Computed properties of HfZrTi2N4 (R-3m)

The starting structure is that of TiN (Fm-3m), with 1/4 of the Ti replaced by Hf and 1/4 of the Ti replaced by Zr in one ordered arrangement.

Structure relaxed by PBE in the program Quantum ESPRESSO. Relaxed separately: the machine-learned potential PET-MAD-S 1.6.

Computing times, on virtual CPUs of a shared server
Method | k-points | One run
PBE (Quantum ESPRESSO) | 13×13×13 | 3 min on 8 CPUs
PET-MAD-S 1.6 | n/a | under 1 s on 1 CPU
One run is the wall time to compute the 8-atom cell from scratch, at fixed geometry with those k-points, plus any analysis of its bands, orbitals and charges, which differs between methods.

The density of states is a broadened average over interpolated bands, and can be 20% or more from the value at the Fermi level itself.

Trigonal, R-3m (No. 166, hexagonal axes), with a = 3.134 Å, c = 30.466 Å
N 6c (0, 0, 0.3761), 6c (0, 0, 0.1220)
Ti 6c (0, 0, 0.2499)
Zr 3b (0, 0, 1/2)
Hf 3a (0, 0, 0)

At 0 K, PET-MAD-S 1.6 finds no imaginary vibration in a supercell of 32 atoms.

Property | PBE | PET-MAD-S 1.6
Formation energy (eV/atom) | −1.709 | −1.937
Volume per atom (Å³) | 10.80 | 10.73
Bulk modulus (GPa) | n/a | 229
Density of states at E_F (states/eV per atom) | 0.39 | n/a

It has no band gap in PBE.